Ti2NbMoAl12 (P4/mmm)

This crystal was built from Ti2WMoAl12 (P4/mmm; itself made from TiMoAl6 by substitution) by replacing W by Nb.

PBEsol: plane-wave DFT (VASP), gave the structure
PET-OMat-S: machine-learned potential, relaxed for itself

Computing times, on virtual CPUs of a shared server
Method | k-points | One run
PBEsol (VASP) | 9×9×2 | 2.1 min on 4 CPUs
PET-OMat-S | n/a | under 1 s on 1 CPU
One run is the wall time to compute the 16-atom cell from scratch, at fixed geometry with those k-points, plus any analysis of its bands, orbitals and charges, which differs between methods.

The density of states is a broadened average over interpolated bands, and can be 20% or more from the value at the Fermi level itself.

{"space_group": "P4/mmm (No. 123)", "abc_angstrom": [3.801, 3.801, 17.006], "angles": [90, 90, 90], "sites": [["Al", "1c", 0.5, 0.5, 0], ["Al", "2g", 0, 0, 0.25], ["Al", "4i", 0, 0.5, 0.1247], ["Al", "4i", 0, 0.5, 0.3731], ["Al", "1d", 0.5, 0.5, 0.5], ["Ti", "2h", 0.5, 0.5, 0.2472], ["Mo", "1a", 0, 0, 0], ["Nb", "1b", 0, 0, 0.5]]}

Property | Method and value
Formation energy (eV/atom) | PBEsol gives −0.390, PET-OMat-S gives −0.378
Volume per atom (Å³) | PBEsol gives 15.35, PET-OMat-S gives 15.66
Bulk modulus (GPa) | PET-OMat-S gives 114
Density of states within 0.4 eV of E_F (states/eV per atom) | PBEsol gives 0.34

It has no band gap in PBEsol, and the states at the Fermi level are mainly Ti d and Mo d.

At 0 K, PET-OMat-S finds it unstable, with imaginary vibration in a supercell of 64 atoms (down to 47i cm⁻¹).